Relaxed structures: Sc2RuPd

In Sc2RuPd, one Sc atom in 16 was replaced by Nb or Er. All runs used one cell of 32 atoms, in which the atoms and the lattice relaxed.

Sc2RuPd (P4/mmm), relaxed in HSE06:
{"group": "P4/mmm", "cell": {"a": 3.256, "c": 6.422}, "sites": [["Pd", "1d", 0.5, 0.5, 0.5], ["Ru", "1c", 0.5, 0.5, 0], ["Sc", "2g", 0, 0, 0.2356]]}

Nb substituting for Sc in Sc2RuPd (P4/mmm), 1 in 16, relaxed in r2SCAN:
{"group": "I4mm", "cell": {"a": 9.197, "c": 12.834}, "sites": [["Nb", "2a", 0, 0, 0.8883], ["Pd", "8d", 0, 0.2451, 0.7518], ["Pd", "8d", 0, 0.2516, 0.2491], ["Ru", "8d", 0, 0.2431, 0.997], ["Ru", "8d", 0, 0.2517, 0.5001], ["Sc", "2a", 0, 0, 0.1248], ["Sc", "2a", 0, 0, 0.382], ["Sc", "2a", 0, 0, 0.6206], ["Sc", "4b", 0, 0.5, 0.1192], ["Sc", "4b", 0, 0.5, 0.3795], ["Sc", "8c", 0.2488, 0.2488, 0.3794], ["Sc", "8c", 0.2493, 0.2493, 0.6193]]}

Nb substituting for Sc in Sc2RuPd (P4/mmm), 1 in 16, relaxed in PBEsol:
{"group": "I4mm", "cell": {"a": 9.113, "c": 12.748}, "sites": [["Nb", "2a", 0, 0, 0.888], ["Pd", "8d", 0, 0.2454, 0.7518], ["Pd", "8d", 0, 0.2517, 0.2491], ["Ru", "8d", 0, 0.2437, 0.9971], ["Ru", "8d", 0, 0.2515, 0.5001], ["Sc", "2a", 0, 0, 0.1244], ["Sc", "2a", 0, 0, 0.3818], ["Sc", "2a", 0, 0, 0.6205], ["Sc", "4b", 0, 0.5, 0.1194], ["Sc", "4b", 0, 0.5, 0.3793], ["Sc", "8c", 0.2487, 0.2487, 0.3794], ["Sc", "8c", 0.2493, 0.2493, 0.6194]]}

Nb substituting for Sc in Sc2RuPd (P4/mmm), 1 in 16, relaxed in r2SCAN+SOC:
{"group": "I4mm", "cell": {"a": 9.196, "c": 12.837}, "sites": [["Nb", "2a", 0, 0, 0.8883], ["Pd", "8d", 0, 0.2451, 0.7519], ["Pd", "8d", 0, 0.2516, 0.2491], ["Ru", "8d", 0, 0.2431, 0.997], ["Ru", "8d", 0, 0.2517, 0.5001], ["Sc", "2a", 0, 0, 0.1248], ["Sc", "2a", 0, 0, 0.3821], ["Sc", "2a", 0, 0, 0.6205], ["Sc", "4b", 0, 0.5, 0.1193], ["Sc", "4b", 0, 0.5, 0.3794], ["Sc", "8c", 0.2488, 0.2488, 0.3795], ["Sc", "8c", 0.2493, 0.2493, 0.6193]]}

Nb substituting for Sc in Sc2RuPd (P4/mmm), 1 in 16, relaxed in HSE06:
{"group": "I4mm", "cell": {"a": 9.203, "c": 12.809}, "sites": [["Nb", "2a", 0, 0, 0.8888], ["Pd", "8d", 0, 0.2445, 0.7521], ["Pd", "8d", 0, 0.2515, 0.2492], ["Ru", "8d", 0, 0.2425, 0.9968], ["Ru", "8d", 0, 0.2516, 0.5], ["Sc", "2a", 0, 0, 0.1245], ["Sc", "2a", 0, 0, 0.3827], ["Sc", "2a", 0, 0, 0.6199], ["Sc", "4b", 0, 0.5, 0.1185], ["Sc", "4b", 0, 0.5, 0.3802], ["Sc", "8c", 0.2488, 0.2488, 0.38], ["Sc", "8c", 0.2493, 0.2493, 0.6186]]}
